Relaxed structures: AgCu3V4O12

One point defect at a time was put into AgCu3V4O12: O vacancy; Ag-on-V antisite; V-on-Cu antisite. The perfect cell has 40 atoms. Its lattice was held, and the atoms relaxed.

A neutral O vacancy in AgCu3V4O12 (Im-3), 40-atom cell, spin-polarized, relaxed in r2SCAN:
39
Lattice="7.2372 0 0 0 0 -7.2372 0 7.2372 0" pbc="T T T"
O 7.229 2.19 -5.898
O 4.973 3.555 -5.861
O 7.21 5.027 -5.88
O 2.25 3.617 -5.832
V 1.827 5.407 -5.454
V 1.761 1.781 -5.439
V 5.44 5.43 -5.432
V 5.425 1.836 -5.275
O 1.367 0.014 -5.049
O 5.901 0.025 -5.029
O 3.683 1.375 -5.002
O 3.61 5.807 -4.989
O 1.449 2.262 -3.619
O 5.913 2.33 -3.619
Ag 3.574 3.639 -3.619
Cu 0.062 3.68 -3.619
O 1.42 5.015 -3.619
O 5.811 4.999 -3.619
Cu 0.029 7.175 -3.619
Cu 3.603 7.2 -3.619
O 1.367 0.014 -2.188
O 5.901 0.025 -2.208
O 3.683 1.375 -2.235
O 3.61 5.807 -2.248
V 5.425 1.836 -1.962
V 1.761 1.781 -1.798
V 1.827 5.407 -1.783
V 5.44 5.43 -1.805
O 2.25 3.617 -1.406
O 4.973 3.555 -1.376
O 7.21 5.027 -1.357
O 7.229 2.19 -1.34
Cu 3.626 0.023 0
Ag 7.099 0.093 0
O 2.281 1.364 0
Cu 3.61 3.561 0
Cu 7.214 3.626 0
O 2.141 5.855 0
O 5.008 5.967 0

A neutral O vacancy in AgCu3V4O12 (Im-3), 40-atom cell, spin-polarized, relaxed in PBEsol:
39
Lattice="7.215 0 0 0 0 -7.215 0 7.215 0" pbc="T T T"
O 0.012 2.187 -5.876
O 7.194 5.022 -5.86
O 4.976 3.547 -5.824
O 2.256 3.622 -5.814
V 1.829 5.349 -5.45
V 1.724 1.749 -5.421
V 5.425 5.422 -5.412
V 5.384 1.83 -5.263
O 1.355 0.03 -5.03
O 5.886 0.022 -5.017
O 3.68 1.359 -4.983
O 3.602 5.786 -4.978
O 1.468 2.264 -3.608
O 5.898 2.315 -3.608
Ag 3.565 3.622 -3.608
Cu 0.055 3.669 -3.608
O 1.414 5.005 -3.608
O 5.789 4.991 -3.608
Cu 0.032 7.137 -3.608
Cu 3.576 7.169 -3.608
O 1.355 0.03 -2.185
O 5.886 0.022 -2.198
O 3.68 1.359 -2.232
O 3.602 5.786 -2.237
V 5.384 1.83 -1.952
V 1.724 1.749 -1.794
V 1.829 5.349 -1.765
V 5.425 5.422 -1.803
O 4.976 3.547 -1.391
O 2.256 3.622 -1.401
O 7.194 5.022 -1.355
O 0.012 2.187 -1.339
Cu 3.642 0.054 0
Ag 7.009 0.134 0
O 2.278 1.373 0
Cu 3.62 3.516 0
Cu 7.179 3.623 0
O 2.129 5.852 0
O 4.995 5.95 0

A neutral Ag-on-V antisite in AgCu3V4O12 (Im-3), 40-atom cell, relaxed in r2SCAN:
{"group": "R-3", "cell": {"a": 10.235, "c": 12.535}, "sites": [["Ag", "3b", 0, 0, 0.5], ["Ag", "6c", 0, 0, 0.2566], ["Cu", "18f", 0.0039, 0.5022, 0.7493], ["O", "18f", 0.0205, 0.8375, 0.407], ["O", "18f", 0.0216, 0.8584, 0.9141], ["O", "18f", 0.0391, 0.7723, 0.2073], ["O", "18f", 0.0452, 0.7807, 0.7095], ["V", "3a", 0, 0, 0], ["V", "9d", 0, 0.5, 0.5], ["V", "9e", 0, 0.5, 0]]}

A neutral Ag-on-V antisite in AgCu3V4O12 (Im-3), 40-atom cell, relaxed in PBEsol:
{"group": "R-3", "cell": {"a": 10.204, "c": 12.497}, "sites": [["Ag", "3b", 0, 0, 0.5], ["Ag", "6c", 0, 0, 0.2562], ["Cu", "18f", 0.0041, 0.5017, 0.7495], ["O", "18f", 0.0195, 0.8381, 0.4073], ["O", "18f", 0.0218, 0.8584, 0.914], ["O", "18f", 0.0392, 0.773, 0.2074], ["O", "18f", 0.0446, 0.78, 0.7094], ["V", "3a", 0, 0, 0], ["V", "9d", 0, 0.5, 0.5], ["V", "9e", 0, 0.5, 0]]}

A neutral V-on-Cu antisite in AgCu3V4O12 (Im-3), 40-atom cell, spin-polarized, relaxed in r2SCAN:
{"group": "Pmm2", "cell": {"a": 7.237, "b": 7.237, "c": 7.237}, "sites": [["Ag", "1b", 0, 0.5, 0.4959], ["Ag", "1c", 0.5, 0, 0.994], ["Cu", "1a", 0, 0, 0.5087], ["Cu", "1a", 0, 0, 0.9917], ["Cu", "1b", 0, 0.5, 0.9995], ["Cu", "1c", 0.5, 0, 0.5008], ["Cu", "1d", 0.5, 0.5, 0.5029], ["O", "2e", 0.191, 0, 0.1829], ["O", "2e", 0.1977, 0, 0.8095], ["O", "2f", 0.3055, 0.5, 0.6852], ["O", "2f", 0.3265, 0.5, 0.2949], ["O", "2g", 0, 0.3119, 0.8064], ["O", "2g", 0, 0.3135, 0.1946], ["O", "2h", 0.5, 0.1817, 0.3027], ["O", "2h", 0.5, 0.188, 0.6927], ["O", "4i", 0.1873, 0.1975, 0.4973], ["O", "4i", 0.3217, 0.313, 0.0017], ["V", "1d", 0.5, 0.5, 0.0772], ["V", "4i", 0.2462, 0.2405, 0.252], ["V", "4i", 0.2513, 0.2518, 0.7499]]}

A neutral V-on-Cu antisite in AgCu3V4O12 (Im-3), 40-atom cell, spin-polarized, relaxed in PBEsol:
{"group": "Pmm2", "cell": {"a": 7.215, "b": 7.215, "c": 7.215}, "sites": [["Ag", "1b", 0, 0.5, 0.4946], ["Ag", "1c", 0.5, 0, 0.9935], ["Cu", "1a", 0, 0, 0.5086], ["Cu", "1a", 0, 0, 0.9922], ["Cu", "1b", 0, 0.5, 0.9992], ["Cu", "1c", 0.5, 0, 0.5013], ["Cu", "1d", 0.5, 0.5, 0.5058], ["O", "2e", 0.1926, 0, 0.1826], ["O", "2e", 0.1989, 0, 0.81], ["O", "2f", 0.3045, 0.5, 0.686], ["O", "2f", 0.3282, 0.5, 0.2949], ["O", "2g", 0, 0.3114, 0.8058], ["O", "2g", 0, 0.3131, 0.1958], ["O", "2h", 0.5, 0.1808, 0.3031], ["O", "2h", 0.5, 0.1876, 0.6934], ["O", "4i", 0.1872, 0.1982, 0.4975], ["O", "4i", 0.3237, 0.3169, 0.0012], ["V", "1d", 0.5, 0.5, 0.0773], ["V", "4i", 0.2466, 0.2409, 0.2519], ["V", "4i", 0.2505, 0.2516, 0.7484]]}
